Relaxed structures: SnTe

A uniaxial stress strained SnTe along [001]. Positive strain is tensile. The atoms and the rest of the lattice relaxed, so that the only stress is the imposed one.

SnTe (Fm-3m), relaxed in vdW-DF3-opt1 (Quantum ESPRESSO):
{"group": "Fm-3m", "cell": {"a": 6.322}, "sites": [["Sn", "4a", 0, 0, 0], ["Te", "4b", 0, 0, 0.5]]}

SnTe (Fm-3m), relaxed in HISS (our DFT code):
{"group": "Fm-3m", "cell": {"a": 6.385}, "sites": [["Sn", "4a", 0, 0, 0], ["Te", "4b", 0, 0, 0.5]]}

SnTe (Fm-3m), -0.75% uniaxial strain along [001], relaxed in PBEsol (our DFT code):
{"group": "I4/mmm", "cell": {"a": 4.444, "c": 6.237}, "sites": [["Sn", "2a", 0, 0, 0], ["Te", "2b", 0, 0, 0.5]]}

SnTe (Fm-3m), -0.75% uniaxial strain along [001], relaxed in vdW-DF3-opt1 (Quantum ESPRESSO):
{"group": "I4/mmm", "cell": {"a": 4.471, "c": 6.275}, "sites": [["Sn", "2a", 0, 0, 0], ["Te", "2b", 0, 0, 0.5]]}

SnTe (Fm-3m), -0.75% uniaxial strain along [001], relaxed in r2SCAN (GPAW):
{"group": "I4/mmm", "cell": {"a": 4.496, "c": 6.31}, "sites": [["Sn", "2a", 0, 0, 0], ["Te", "2b", 0, 0, 0.5]]}

SnTe (Fm-3m), -0.75% uniaxial strain along [001], relaxed in HISS (our DFT code):
{"group": "I4/mmm", "cell": {"a": 4.516, "c": 6.334}, "sites": [["Sn", "2a", 0, 0, 0], ["Te", "2b", 0, 0, 0.5]]}

SnTe (Fm-3m), -0.75% uniaxial strain along [001], relaxed in LDA (SIESTA):
{"group": "I4/mmm", "cell": {"a": 4.439, "c": 6.23}, "sites": [["Sn", "2a", 0, 0, 0], ["Te", "2b", 0, 0, 0.5]]}

SnTe (Fm-3m), -1.5% uniaxial strain along [001], relaxed in PBEsol (our DFT code):
{"group": "I4/mmm", "cell": {"a": 4.444, "c": 6.19}, "sites": [["Sn", "2a", 0, 0, 0], ["Te", "2b", 0, 0, 0.5]]}

SnTe (Fm-3m), -1.5% uniaxial strain along [001], relaxed in vdW-DF3-opt1 (Quantum ESPRESSO):
{"group": "I4/mmm", "cell": {"a": 4.471, "c": 6.228}, "sites": [["Sn", "2a", 0, 0, 0], ["Te", "2b", 0, 0, 0.5]]}

SnTe (Fm-3m), -1.5% uniaxial strain along [001], relaxed in r2SCAN (GPAW):
{"group": "I4/mmm", "cell": {"a": 4.496, "c": 6.262}, "sites": [["Sn", "2a", 0, 0, 0], ["Te", "2b", 0, 0, 0.5]]}

SnTe (Fm-3m), -1.5% uniaxial strain along [001], relaxed in HISS (our DFT code):
{"group": "I4/mmm", "cell": {"a": 4.516, "c": 6.286}, "sites": [["Sn", "2a", 0, 0, 0], ["Te", "2b", 0, 0, 0.5]]}

SnTe (Fm-3m), -1.5% uniaxial strain along [001], relaxed in LDA (SIESTA):
{"group": "I4/mmm", "cell": {"a": 4.439, "c": 6.183}, "sites": [["Sn", "2a", 0, 0, 0], ["Te", "2b", 0, 0, 0.5]]}

SnTe (Fm-3m), -2.25% uniaxial strain along [001], relaxed in PBEsol (our DFT code):
{"group": "I4/mmm", "cell": {"a": 4.444, "c": 6.143}, "sites": [["Sn", "2a", 0, 0, 0], ["Te", "2b", 0, 0, 0.5]]}

SnTe (Fm-3m), -2.25% uniaxial strain along [001], relaxed in AM05 (VASP):
{"group": "I4/mmm", "cell": {"a": 4.453, "c": 6.157}, "sites": [["Sn", "2a", 0, 0, 0], ["Te", "2b", 0, 0, 0.5]]}

SnTe (Fm-3m), -2.25% uniaxial strain along [001], relaxed in vdW-DF3-opt1 (Quantum ESPRESSO):
{"group": "I4/mmm", "cell": {"a": 4.471, "c": 6.18}, "sites": [["Sn", "2a", 0, 0, 0], ["Te", "2b", 0, 0, 0.5]]}

SnTe (Fm-3m), -2.25% uniaxial strain along [001], relaxed in r2SCAN (GPAW):
{"group": "I4/mmm", "cell": {"a": 4.496, "c": 6.215}, "sites": [["Sn", "2a", 0, 0, 0], ["Te", "2b", 0, 0, 0.5]]}

SnTe (Fm-3m), -2.25% uniaxial strain along [001], relaxed in HISS (our DFT code):
{"group": "I4/mmm", "cell": {"a": 4.514, "c": 6.238}, "sites": [["Sn", "2a", 0, 0, 0], ["Te", "2b", 0, 0, 0.5]]}

SnTe (Fm-3m), -2.25% uniaxial strain along [001], relaxed in LDA (SIESTA):
{"group": "I4/mmm", "cell": {"a": 4.439, "c": 6.136}, "sites": [["Sn", "2a", 0, 0, 0], ["Te", "2b", 0, 0, 0.5]]}

SnTe (Fm-3m), -2.25% uniaxial strain along [001], other dimensions held, relaxed in PBEsol (our DFT code):
{"group": "I4/mmm", "cell": {"a": 4.444, "c": 6.143}, "sites": [["Sn", "2a", 0, 0, 0], ["Te", "2b", 0, 0, 0.5]]}

SnTe (Fm-3m), -2.25% uniaxial strain along [001], other dimensions held, relaxed in vdW-DF3-opt1 (Quantum ESPRESSO):
{"group": "I4/mmm", "cell": {"a": 4.471, "c": 6.18}, "sites": [["Sn", "2a", 0, 0, 0], ["Te", "2b", 0, 0, 0.5]]}

SnTe (Fm-3m), -2.25% uniaxial strain along [001], other dimensions held, relaxed in r2SCAN (GPAW):
{"group": "I4/mmm", "cell": {"a": 4.495, "c": 6.215}, "sites": [["Sn", "2a", 0, 0, 0], ["Te", "2b", 0, 0, 0.5]]}

SnTe (Fm-3m), -2.25% uniaxial strain along [001], other dimensions held, relaxed in HISS (our DFT code):
{"group": "I4/mmm", "cell": {"a": 4.513, "c": 6.238}, "sites": [["Sn", "2a", 0, 0, 0], ["Te", "2b", 0, 0, 0.5]]}

SnTe (Fm-3m), -2.25% uniaxial strain along [001], other dimensions held, relaxed in LDA (SIESTA):
{"group": "I4/mmm", "cell": {"a": 4.438, "c": 6.136}, "sites": [["Sn", "2a", 0, 0, 0], ["Te", "2b", 0, 0, 0.5]]}
